Computed properties of TaNbCu3Al3 (P4mm)

The starting structure is that of TaNbAl6 (P4/mmm), with 1/2 of the Al replaced by Cu in one ordered arrangement.

How was it computed?
The geometry is from r2SCAN (500 eV cutoff) under symmetry constraints. Values from the hybrid HSE06 and PBEsol follow a separate relaxation.

Computing times, on virtual CPUs of a shared AMD EPYC server
Method | k-points | One run
r2SCAN | 10×10×5 | 90 s on 1 CPU
PBEsol | 10×10×5 | 51 s on 1 CPU
r2SCAN+rVV10+SOC | 10×10×5 | 2.1 min on 2 CPUs
HSE06 | 8×8×4 | 90 s on 4 CPUs
One run is the wall time to compute the 8-atom cell from scratch, at fixed geometry with those k-points, plus any analysis of its bands, orbitals and charges, which differs between methods.

The resistivity is only the part that phonons cause in a perfect, ordered crystal, by the Boltzmann equation with harmonic phonons and no thermal expansion. In tests, half of 74 compounds measured 1.1 to 2 times r2SCAN's value, or 1.2 to 2.1 times PBEsol's, in part from their defects. A quarter measured more, carbides often several times as much, and a few about a third less than was computed. Spin-orbit coupling is left out, and can matter with Ta: in tests with Ta, W, Re, Ir and Pt, leaving it out put the resistivity 4 to 36% low. The mean over directions is the inverse of the mean conductivity, and is near a polycrystal's value. HSE06 tends to make a metal's bands too wide and its moments too large, so a GGA is often nearer to measurement.

Where are the atoms?
The crystal is tetragonal (P4mm). Its primitive cell in extended XYZ format, in Å:
8
Lattice="3.8441 0 0 0 3.8441 0 0 0 7.9237" pbc="T T T"
Al 0 0 4.18
Al 0 1.922 1.941
Al 1.922 0 1.941
Cu 1.922 1.922 7.66
Cu 1.922 0 5.977
Cu 0 1.922 5.977
Nb 0 0 7.807
Ta 1.922 1.922 4.135

What is known of its stability?
At 0 K, r2SCAN finds no imaginary vibration in a supercell of 256 atoms.

What does the calculation predict?
Property | Method and value
Formation energy (eV/atom) | r2SCAN gives −0.067, HSE06 gives −0.042, PBEsol gives −0.055
Volume per atom (Å³) | r2SCAN gives 14.64, HSE06 gives 14.79, PBEsol gives 14.50
Resistivity from phonons at 300 K (mean over directions), in μΩ cm | r2SCAN gives 38.5, PBEsol gives 35.9
Bulk modulus (GPa) | PBEsol gives 147

It has no band gap in r2SCAN. It has none in HSE06 either.